Relaxed structures: AlNbO4

Biaxial strain was applied to AlNbO4 in the (001) plane. Positive strain is tensile. Indices refer to the conventional cell of the ordered crystal (Cmmm). On the tetragonal axes of the simpler crystal in which Al and Nb aren't told apart, (001) is of the type {001}. The atoms and the rest of the lattice relaxed, so that the only stress is the imposed one.

AlNbO4 (Cmmm), -1% biaxial strain in the (001) plane, relaxed in PBE (VASP):
{"group": "Cmmm", "cell": {"a": 6.368, "b": 6.52, "c": 3.011}, "sites": [["Al", "2c", 0, 0.5, 0.5], ["Nb", "2a", 0, 0, 0], ["O", "4g", 0.1916, 0.5, 0], ["O", "4j", 0, 0.2011, 0.5]]}

AlNbO4 (Cmmm), +1% biaxial strain in the (001) plane, relaxed in PBE (VASP):
{"group": "Cmmm", "cell": {"a": 6.496, "b": 6.651, "c": 2.98}, "sites": [["Al", "2c", 0, 0.5, 0.5], ["Nb", "2a", 0, 0, 0], ["O", "4g", 0.1922, 0.5, 0], ["O", "4j", 0, 0.1993, 0.5]]}

AlNbO4 (Cmmm), +2% biaxial strain in the (001) plane, relaxed in PBE (VASP):
{"group": "Cmmm", "cell": {"a": 6.561, "b": 6.717, "c": 2.967}, "sites": [["Al", "2c", 0, 0.5, 0.5], ["Nb", "2a", 0, 0, 0], ["O", "4g", 0.1923, 0.5, 0], ["O", "4j", 0, 0.1981, 0.5]]}

AlNbO4 (Cmmm), +2% biaxial strain in the (001) plane, other dimensions held, relaxed in PBE (VASP):
{"group": "Cmmm", "cell": {"a": 6.561, "b": 6.717, "c": 2.995}, "sites": [["Al", "2c", 0, 0.5, 0.5], ["Nb", "2a", 0, 0, 0], ["O", "4g", 0.1923, 0.5, 0], ["O", "4j", 0, 0.1974, 0.5]]}
